Relaxed structures: MoNi5

In MoNi5, every Ni atom was replaced by Co, Cu or Ru. Each began in the structure of MoNi5, and the atoms and the lattice relaxed within its symmetry.

MoNi5 (Cmmm), relaxed in PBEsol (GPAW):
{"group": "Cmmm", "cell": {"a": 3.557, "b": 10.534, "c": 3.565}, "sites": [["Mo", "2a", 0, 0, 0], ["Ni", "2c", 0, 0.5, 0.5], ["Ni", "4i", 0, 0.3359, 0], ["Ni", "4j", 0, 0.1681, 0.5]]}

MoCu5 (Cmmm), unstable to distortion according to a learned potential, relaxed in PBEsol (GPAW):
{"group": "Cmmm", "cell": {"a": 4.228, "b": 8.16, "c": 4.235}, "sites": [["Cu", "2c", 0, 0.5, 0.5], ["Cu", "4i", 0, 0.3296, 0], ["Cu", "4j", 0, 0.1722, 0.5], ["Mo", "2a", 0, 0, 0]]}

MoRu5 (Cmmm), relaxed in PBEsol (GPAW):
{"group": "Cmmm", "cell": {"a": 3.791, "b": 11.432, "c": 3.787}, "sites": [["Mo", "2a", 0, 0, 0], ["Ru", "2c", 0, 0.5, 0.5], ["Ru", "4i", 0, 0.3311, 0], ["Ru", "4j", 0, 0.1681, 0.5]]}

MoCu5 (Cmmm), held on the lattice of MoNi5, relaxed in PBEsol (GPAW):
{"group": "Cmmm", "cell": {"a": 3.557, "b": 10.533, "c": 3.565}, "sites": [["Cu", "2c", 0, 0.5, 0.5], ["Cu", "4i", 0, 0.3299, 0], ["Cu", "4j", 0, 0.171, 0.5], ["Mo", "2a", 0, 0, 0]]}
